Relaxed structures: Si2N2O

A uniaxial stress strained Si2N2O along [010]. Positive strain is tensile. The atoms and the rest of the lattice relaxed, so that the only stress is the imposed one.

Si2N2O (Cmc21), -2.4% uniaxial strain along [010], relaxed in PBE (VASP):
{"group": "Cmc2_1", "cell": {"a": 9.017, "b": 5.415, "c": 4.901}, "sites": [["N", "8b", 0.2152, 0.1251, 0.1154], ["O", "4a", 0, 0.2223, 0.7193], ["Si", "8b", 0.175, 0.1543, 0.7714]]}

Si2N2O (Cmc21), -1.2% uniaxial strain along [010], relaxed in PBE (VASP):
{"group": "Cmc2_1", "cell": {"a": 8.992, "b": 5.481, "c": 4.899}, "sites": [["N", "8b", 0.2175, 0.1242, 0.1151], ["O", "4a", 0, 0.2154, 0.7204], ["Si", "8b", 0.1761, 0.1523, 0.7711]]}

Si2N2O (Cmc21), +1.2% uniaxial strain along [010], relaxed in PBE (VASP):
{"group": "Cmc2_1", "cell": {"a": 8.937, "b": 5.615, "c": 4.891}, "sites": [["N", "8b", 0.2217, 0.1228, 0.1149], ["O", "4a", 0, 0.2026, 0.7218], ["Si", "8b", 0.1782, 0.1485, 0.7705]]}

Si2N2O (Cmc21), +2.4% uniaxial strain along [010], relaxed in PBE (VASP):
{"group": "Cmc2_1", "cell": {"a": 8.908, "b": 5.681, "c": 4.885}, "sites": [["N", "8b", 0.2235, 0.1224, 0.115], ["O", "4a", 0, 0.1969, 0.7222], ["Si", "8b", 0.1792, 0.1467, 0.7703]]}

Si2N2O (Cmc21), +2.4% uniaxial strain along [010], other dimensions held, relaxed in PBE (VASP):
{"group": "Cmc2_1", "cell": {"a": 8.966, "b": 5.681, "c": 4.896}, "sites": [["N", "8b", 0.2243, 0.1222, 0.1141], ["O", "4a", 0, 0.1943, 0.7246], ["Si", "8b", 0.179, 0.1467, 0.77]]}
